Relaxed structures: ScCuIn

In ScCuIn, every Sc atom was replaced by Ti, Y or La. Each began in the structure of ScCuIn, and the atoms and the lattice relaxed within its symmetry.

ScCuIn (P63/mmc), relaxed in PBEsol (our DFT code):
{"group": "P6_3/mmc", "cell": {"a": 4.482, "c": 6.262}, "sites": [["Cu", "2c", "1/3", "2/3", 0.25], ["In", "2d", "1/3", "2/3", 0.75], ["Sc", "2a", 0, 0, 0]]}

ScCuIn (P63/mmc), relaxed in AM05 (VASP):
{"group": "P6_3/mmc", "cell": {"a": 4.494, "c": 6.256}, "sites": [["Cu", "2c", "1/3", "2/3", 0.25], ["In", "2d", "1/3", "2/3", 0.75], ["Sc", "2a", 0, 0, 0]]}

ScCuIn (P63/mmc), relaxed in SCAN+rVV10 (VASP):
{"group": "P6_3/mmc", "cell": {"a": 4.46, "c": 6.373}, "sites": [["Cu", "2c", "1/3", "2/3", 0.25], ["In", "2d", "1/3", "2/3", 0.75], ["Sc", "2a", 0, 0, 0]]}

ScCuIn (P63/mmc), relaxed in vdW-DF-C09 (SIESTA):
{"group": "P6_3/mmc", "cell": {"a": 4.503, "c": 6.197}, "sites": [["Cu", "2c", "1/3", "2/3", 0.25], ["In", "2d", "1/3", "2/3", 0.75], ["Sc", "2a", 0, 0, 0]]}

TiCuIn (P63/mmc), relaxed in PBEsol (our DFT code):
{"group": "P6_3/mmc", "cell": {"a": 4.426, "c": 5.716}, "sites": [["Cu", "2c", "1/3", "2/3", 0.25], ["In", "2d", "1/3", "2/3", 0.75], ["Ti", "2a", 0, 0, 0]]}

TiCuIn (P63/mmc), relaxed in AM05 (VASP):
{"group": "P6_3/mmc", "cell": {"a": 4.429, "c": 5.717}, "sites": [["Cu", "2c", "1/3", "2/3", 0.25], ["In", "2d", "1/3", "2/3", 0.75], ["Ti", "2a", 0, 0, 0]]}

TiCuIn (P63/mmc), relaxed in SCAN+rVV10 (VASP):
{"group": "P6_3/mmc", "cell": {"a": 4.41, "c": 5.762}, "sites": [["Cu", "2c", "1/3", "2/3", 0.25], ["In", "2d", "1/3", "2/3", 0.75], ["Ti", "2a", 0, 0, 0]]}

TiCuIn (P63/mmc), relaxed in HSE06 (our DFT code):
{"group": "P6_3/mmc", "cell": {"a": 4.473, "c": 5.775}, "sites": [["Cu", "2c", "1/3", "2/3", 0.25], ["In", "2d", "1/3", "2/3", 0.75], ["Ti", "2a", 0, 0, 0]]}

TiCuIn (P63/mmc), relaxed in vdW-DF-C09 (SIESTA):
{"group": "P6_3/mmc", "cell": {"a": 4.444, "c": 5.708}, "sites": [["Cu", "2c", "1/3", "2/3", 0.25], ["In", "2d", "1/3", "2/3", 0.75], ["Ti", "2a", 0, 0, 0]]}

YCuIn (P63/mmc), unstable to distortion according to a learned potential, relaxed in AM05 (VASP):
{"group": "P6_3/mmc", "cell": {"a": 4.577, "c": 6.899}, "sites": [["Cu", "2c", "1/3", "2/3", 0.25], ["In", "2d", "1/3", "2/3", 0.75], ["Y", "2a", 0, 0, 0]]}

YCuIn (P63/mmc), unstable to distortion according to a learned potential, relaxed in r2SCAN (our DFT code):
{"group": "P6_3/mmc", "cell": {"a": 4.586, "c": 7.092}, "sites": [["Cu", "2c", "1/3", "2/3", 0.25], ["In", "2d", "1/3", "2/3", 0.75], ["Y", "2a", 0, 0, 0]]}

YCuIn (P63/mmc), unstable to distortion according to a learned potential, relaxed in SCAN+rVV10 (VASP):
{"group": "P6_3/mmc", "cell": {"a": 4.536, "c": 7.109}, "sites": [["Cu", "2c", "1/3", "2/3", 0.25], ["In", "2d", "1/3", "2/3", 0.75], ["Y", "2a", 0, 0, 0]]}

YCuIn (P63/mmc), unstable to distortion according to a learned potential, relaxed in HSE06 (our DFT code):
{"group": "P6_3/mmc", "cell": {"a": 4.618, "c": 7.114}, "sites": [["Cu", "2c", "1/3", "2/3", 0.25], ["In", "2d", "1/3", "2/3", 0.75], ["Y", "2a", 0, 0, 0]]}

YCuIn (P63/mmc), unstable to distortion according to a learned potential, relaxed in vdW-DF-C09 (SIESTA):
{"group": "P6_3/mmc", "cell": {"a": 4.575, "c": 6.844}, "sites": [["Cu", "2c", "1/3", "2/3", 0.25], ["In", "2d", "1/3", "2/3", 0.75], ["Y", "2a", 0, 0, 0]]}

LaCuIn (P63/mmc), unstable to distortion according to a learned potential, relaxed in AM05 (VASP):
{"group": "P6_3/mmc", "cell": {"a": 4.759, "c": 7.068}, "sites": [["Cu", "2c", "1/3", "2/3", 0.25], ["In", "2d", "1/3", "2/3", 0.75], ["La", "2a", 0, 0, 0]]}

LaCuIn (P63/mmc), unstable to distortion according to a learned potential, relaxed in SCAN+rVV10 (VASP) (doubtful: it relaxed to a cell whose proportions differ from the given one's by over 8%):
{"group": "P6_3/mmc", "cell": {"a": 4.665, "c": 7.749}, "sites": [["Cu", "2c", "1/3", "2/3", 0.25], ["In", "2d", "1/3", "2/3", 0.75], ["La", "2a", 0, 0, 0]]}

LaCuIn (P63/mmc), unstable to distortion according to a learned potential, relaxed in HSE06 (our DFT code):
{"group": "P6_3/mmc", "cell": {"a": 4.76, "c": 7.662}, "sites": [["Cu", "2c", "1/3", "2/3", 0.25], ["In", "2d", "1/3", "2/3", 0.75], ["La", "2a", 0, 0, 0]]}

LaCuIn (P63/mmc), unstable to distortion according to a learned potential, relaxed in vdW-DF-C09 (SIESTA):
{"group": "P6_3/mmc", "cell": {"a": 4.752, "c": 7.048}, "sites": [["Cu", "2c", "1/3", "2/3", 0.25], ["In", "2d", "1/3", "2/3", 0.75], ["La", "2a", 0, 0, 0]]}

YCuIn (P63/mmc), held on the lattice of ScCuIn, relaxed in PBEsol (our DFT code):
{"group": "P6_3/mmc", "cell": {"a": 4.482, "c": 6.262}, "sites": [["Cu", "2c", "1/3", "2/3", 0.25], ["In", "2d", "1/3", "2/3", 0.75], ["Y", "2a", 0, 0, 0]]}

YCuIn (P63/mmc), held on the lattice of ScCuIn, relaxed in AM05 (VASP):
{"group": "P6_3/mmc", "cell": {"a": 4.494, "c": 6.256}, "sites": [["Cu", "2c", "1/3", "2/3", 0.25], ["In", "2d", "1/3", "2/3", 0.75], ["Y", "2a", 0, 0, 0]]}

YCuIn (P63/mmc), held on the lattice of ScCuIn, relaxed in r2SCAN (our DFT code):
{"group": "P6_3/mmc", "cell": {"a": 4.502, "c": 6.39}, "sites": [["Cu", "2c", "1/3", "2/3", 0.25], ["In", "2d", "1/3", "2/3", 0.75], ["Y", "2a", 0, 0, 0]]}

YCuIn (P63/mmc), held on the lattice of ScCuIn, relaxed in SCAN+rVV10 (VASP):
{"group": "P6_3/mmc", "cell": {"a": 4.46, "c": 6.372}, "sites": [["Cu", "2c", "1/3", "2/3", 0.25], ["In", "2d", "1/3", "2/3", 0.75], ["Y", "2a", 0, 0, 0]]}

YCuIn (P63/mmc), held on the lattice of ScCuIn, relaxed in HSE06 (our DFT code):
{"group": "P6_3/mmc", "cell": {"a": 4.526, "c": 6.442}, "sites": [["Cu", "2c", "1/3", "2/3", 0.25], ["In", "2d", "1/3", "2/3", 0.75], ["Y", "2a", 0, 0, 0]]}

YCuIn (P63/mmc), held on the lattice of ScCuIn, relaxed in vdW-DF-C09 (SIESTA):
{"group": "P6_3/mmc", "cell": {"a": 4.503, "c": 6.196}, "sites": [["Cu", "2c", "1/3", "2/3", 0.25], ["In", "2d", "1/3", "2/3", 0.75], ["Y", "2a", 0, 0, 0]]}
